Relaxed structures: Zn2SSe

A uniaxial stress strained Zn2SSe along [1-100]. Positive strain is tensile. Indices refer to the conventional cell of the ordered crystal (R3m). On the cubic axes of the simpler crystal in which S and Se aren't told apart, [1-100] is of the type <211>. The atoms and the rest of the lattice relaxed, so that the only stress is the imposed one.

Zn2SSe (R3m), +0.75% uniaxial strain along [1-100], relaxed in PBE (GPAW):
{"group": "Cm", "cell": {"a": 6.888, "b": 3.936, "c": 6.849, "beta": 109.82}, "sites": [["S", "2a", 0.1259, 0, 0.3764], ["Se", "2a", 0.1249, 0.5, 0.8736], ["Zn", "2a", 0.0032, 0, 0.0111], ["Zn", "2a", 0.496, 0, 0.4889]]}

Zn2SSe (R3m), +1.5% uniaxial strain along [1-100], relaxed in PBE (GPAW):
{"group": "Cm", "cell": {"a": 6.94, "b": 3.926, "c": 6.855, "beta": 110.18}, "sites": [["S", "2a", 0.1263, 0, 0.3767], ["Se", "2a", 0.1254, 0.5, 0.874], ["Zn", "2a", 0.0026, 0, 0.0107], ["Zn", "2a", 0.4957, 0, 0.4886]]}

Zn2SSe (R3m), +2.25% uniaxial strain along [1-100], relaxed in PBE (GPAW):
{"group": "Cm", "cell": {"a": 6.991, "b": 3.915, "c": 6.86, "beta": 110.54}, "sites": [["S", "2a", 0.1268, 0, 0.3769], ["Se", "2a", 0.1258, 0.5, 0.8743], ["Zn", "2a", 0.002, 0, 0.0104], ["Zn", "2a", 0.4954, 0, 0.4884]]}

Zn2SSe (R3m), +2.25% uniaxial strain along [1-100], other dimensions held, relaxed in PBE (GPAW):
{"group": "Cm", "cell": {"a": 6.991, "b": 3.947, "c": 6.861, "beta": 109.86}, "sites": [["S", "2a", 0.1265, 0, 0.3767], ["Se", "2a", 0.126, 0.5, 0.8744], ["Zn", "2a", 0.0022, 0, 0.0103], ["Zn", "2a", 0.4954, 0, 0.4886]]}
